Magnetic moments of PrCo4In8 (I4/mmm)

The starting structure is that of HoFe4Al8 (I4/mmm), with Ho replaced by Pr, Fe replaced by Co, and Al replaced by In.

VASP relaxed the atoms and the lattice in PBE, with PBE PAW potentials (Co, In_d, Pr_3), a 520 eV cutoff, Gaussian smearing of 0.1 eV and 5×3×3 k-points along the computed cell's own vectors. The spins are collinear and spin–orbit coupling is left out, so no moment has an orbital part. An atom's moment is the part within a sphere round it, so the atoms' moments needn't add up to the cell's. In a test, such moments on V to Ni lay typically 0.2 to 0.4 μB from measured ordered moments. In a test, a search of spin orders like the one below ended with antiparallel spins for three in four known antiferromagnets, and with parallel ones for seven in eight ferromagnets.

Computing times, on virtual CPUs of a shared Intel Xeon server
Method | k-points | Work | Runs | Total CPU time
PBE (VASP) | 5×3×3 | 1 cell of 26 atoms, relaxed | 11 | 14 h
A total includes any relaxation, mostly from another method's geometry, and further runs for band edges, spin states, other properties or references, whose cells and meshes can differ.

The 4f electrons of Pr are frozen in the core, as in Pr³⁺, so no computed moment includes theirs. By Hund's rules the free ion has 3.2 μB, from spin and orbit together, and a crystal's field can lower that. The PBE formation energy is against the pure elements, each relaxed by the same method, and has no fitted corrections. In a test on known compounds, such values lay typically 0.05 eV per atom from measured enthalpies, and over 0.18 in one case of ten. It doesn't show whether the crystal is stable against other compounds.

The crystal is tetragonal (I4/mmm). Its 26-atom cell in extended XYZ format, in Å:
26
Lattice="0 0 5.6191 0 9.4422 0 -9.4422 0 0" pbc="T T T"
Co -2.361 2.361 1.405
Co -7.082 2.361 1.405
Co -7.082 2.361 4.214
Co -7.082 7.082 1.405
Co -7.082 7.082 4.214
Co -2.361 7.082 4.214
Co -2.361 7.082 1.405
Co -2.361 2.361 4.214
In -6.295 0 0
In 0 6.295 0
In 0 3.147 0
In -3.147 0 0
In -6.821 4.721 0
In 0 2.099 2.81
In -4.721 2.622 0
In -7.343 0 2.81
In -1.574 4.721 2.81
In -4.721 1.574 2.81
In -4.721 7.868 2.81
In -7.868 4.721 2.81
In -2.099 0 2.81
In -4.721 6.821 0
In 0 7.343 2.81
In -2.622 4.721 0
Pr 0 0 0
Pr -4.721 4.721 2.81

Spin moments in μB, without the 4f electrons of Pr, in the same order of atoms:
PBE: 0.80 −0.80 0.80 0.80 −0.80 0.80 −0.80 −0.80 0.00 0.00 0.00 0.00 0.00 0.00 0.00 0.00 0.00 0.00 0.00 0.00 0.00 0.00 0.00 0.00 0.00 0.00

Property | Method and value
Net spin moment of the 26-atom cell, without the 4f electrons of Pr | PBE gives 0.00 μB
Formation energy | PBE gives −0.015 eV/atom
Volume | PBE gives 19.27 Å³ per atom

In PBE the state given has antiparallel spins that cancel, and no gap or one of under 0.1 eV. Its spins started with sizes of 2.5 μB on Co. The cell was doubled to hold this order. The crystal was first relaxed from a start with parallel spins, and two other patterns of signs were then tried at that geometry. The lower lay 11 meV per atom of Co below the first state, so it was relaxed in its turn and is the one given. The first had parallel spins, with a net moment of 3.90 μB for this cell. An order that wasn't tried may lie lower. The relaxation kept the symmetry of the atoms and their starting spins. Any distortions of under 0.02 Å were then averaged out.